Hf4TiV2N7 (R3m)

The starting structure is that of HfN (Fm-3m), with 2/7 of the Hf replaced by V and 1/7 of the Hf replaced by Ti in one ordered arrangement.

How was it computed?
Our DFT code relaxed the cell in PBEsol, with our DFT code's soft PAW datasets, plane waves to 420 eV, Gaussian smearing of 0.1 eV. A copy was also relaxed with the machine-learned potential PET-OMat-S and the hybrid HSE06 (our DFT code).

Computing times, on virtual CPUs of a shared Intel Xeon server
Method | k-points | One run
PBEsol (our DFT code) | 11×11×11 | 1.8 min on 4 CPUs
r2SCAN (VASP) | 11×11×11 | not given
SCAN+rVV10 (VASP) | 11×11×11 | not given
HSE06 (our DFT code) | 10×10×10 | 4.3 min on 16 CPUs
PET-OMat-S | n/a | under 1 s on 1 CPU
PBEsol+DMFT (w2dynamics) | 12×12×12 | not given
One run is the wall time to compute the 14-atom cell from scratch, at fixed geometry with those k-points, plus any analysis of its bands, orbitals and charges, which differs between methods. DMFT's k-points and times are for primitive cells, which can have fewer atoms, and one run covers its bands and all the iterations of its loop.

The properties listed below are for a state without spin. A further run found that under PBEsol a magnetic state lies lower, so the missing moment comes from the set-up and isn't that functional's prediction. Bulk Hf4TiV2N7 was computed without spin, since parallel spins gain little or nothing in it. At its relaxed geometry under PBEsol, an antiparallel start keeps its moments and ends about 20 meV per magnetic atom lower, so the moment, gap and stability given are not the ground state's. HSE06 tends to make a metal's bands too wide and its moments too large, so a GGA is often nearer to measurement. The density of states is a broadened average over interpolated bands, and can be 20% or more from the value at the Fermi level itself.

What does the calculation predict?
Property | Method and value
Formation energy (eV/atom) | PBEsol gives −1.636, PET-OMat-S gives −1.560, HSE06 gives −1.522
Bulk modulus (GPa) | PET-OMat-S gives 239
Density of states within 0.4 eV of E_F (states/eV per atom) | PBEsol gives 0.49, HSE06 gives 0.34

What is known of its stability?
At 0 K, PET-OMat-S finds it unstable, with imaginary vibration in a supercell of 56 atoms (down to 107i cm⁻¹).

Where are the atoms?
data_Hf4TiV2N7
_symmetry_space_group_name_H-M 'R3m'
_symmetry_Int_Tables_number 160
_cell_length_a 3.093
_cell_length_b 3.093
_cell_length_c 52.169
_cell_angle_alpha 90
_cell_angle_beta 90
_cell_angle_gamma 120
loop_
_atom_site_label
_atom_site_fract_x
_atom_site_fract_y
_atom_site_fract_z
N1 0 0 0.6406
N2 0 0 0.9305
N3 0 0 0.2149
N4 0 0 0.5044
N5 0 0 0.7879
N6 0 0 0.0696
N7 0 0 0.3523
Ti1 0 0 0.9953
V1 0 0 0.2865
V2 0 0 0.8594
Hf1 0 0 0.5725
Hf2 0 0 0.1467
Hf3 0 0 0.4285
Hf4 0 0 0.711